Tetragonal V2Co3Al from first principles

This crystal was derived from V2Fe3Al (P4/mmm) by replacing Fe by Co.

We optimised the atoms and lattice with plane-wave r2SCAN in our DFT code, keeping the symmetry. We then ran PBEsol+SOC (VASP) on the result. For comparison we relaxed it with the hybrid HSE06 (our DFT code) and PBEsol (our DFT code).

Computing times, on virtual CPUs of a shared AMD EPYC server
Method | k-points | One run
r2SCAN (our DFT code) | 13×13×4 | 84 s on 1 CPU
PBEsol (our DFT code) | 13×13×4 | 43 s on 1 CPU
PBEsol+SOC (VASP) | 13×13×4 | not given
v2-sregTM (VASP) | 13×13×4 | not given
r2SCAN+rVV10 (our DFT code) | 13×13×4 | 71 s on 2 CPUs
HSE06 (our DFT code) | 11×11×3 | 47 s on 6 CPUs
HSE12s (our DFT code) | 11×11×3 | 48 s on 6 CPUs
PBEsol+DMFT (w2dynamics) | 16×16×6 | not given
One run is the wall time to compute the 6-atom cell from scratch, at fixed geometry with those k-points, plus any analysis of its bands, orbitals and charges, which differs between methods. DMFT's k-points and times are for primitive cells, which can have fewer atoms, and one run covers its bands and all the iterations of its loop.

r2SCAN tends to overstate a metal's moments. HSE06 tends to make a metal's bands too wide and its moments too large, so a GGA is often nearer to measurement. The density of states is a broadened average over interpolated bands, and can be 20% or more from the value at the Fermi level itself. Bulk V2Co3Al was computed with parallel spins. At its relaxed geometry under PBEsol, the lower of two antiparallel starts ends about 20 meV per magnetic atom higher, and no other order was tried.

Property | r2SCAN | HSE06 | PBEsol | PBEsol+SOC
Formation energy (eV/atom) | −0.320 | −0.366 | −0.288 | n/a
Spin moment per atom (μB) | 0.69 | 0.71 | 0.64 | 0.65
Volume per atom (Å³) | 11.87 | 12.08 | 11.60 | n/a
Bulk modulus (GPa) | n/a | 163 | 206 | n/a
Density of states at E_F (states/eV per atom) | 0.48 | 0.26 | 0.82 | 0.83
Shear modulus (GPa) | n/a | 91 | 90 | n/a
Debye temperature from elasticity (K) | n/a | 520 | 516 | n/a
Highest phonon at Γ (cm⁻¹) | 350 | n/a | 353 | n/a

It has no band gap in r2SCAN, and the states at the Fermi level are mainly V d and Co d. It has none in HSE06 or HSE12s either. Dynamical mean-field theory (PBEsol+DMFT in w2dynamics; U = 7.3 eV and J = 0.88 eV on Co d; U = 4.9 eV and J = 0.64 eV on V d) describes the paramagnet at 600 K. Such results depend on U and J. The paramagnet is a bad metal, in which d electrons of Co scatter too strongly to form quasiparticles, so it has no mass enhancement. It has unscreened d moments of up to 0.9 μB.

At 0 K, r2SCAN finds no imaginary vibration at the zone centre.

The crystal is tetragonal, P4/mmm (No. 123), with a = 2.875 Å, c = 8.619 Å. Its sites are Al 1b (0, 0, 1/2); V 2g (0, 0, 0.168); Co 1c (1/2, 1/2, 0), 2h (1/2, 1/2, 0.326).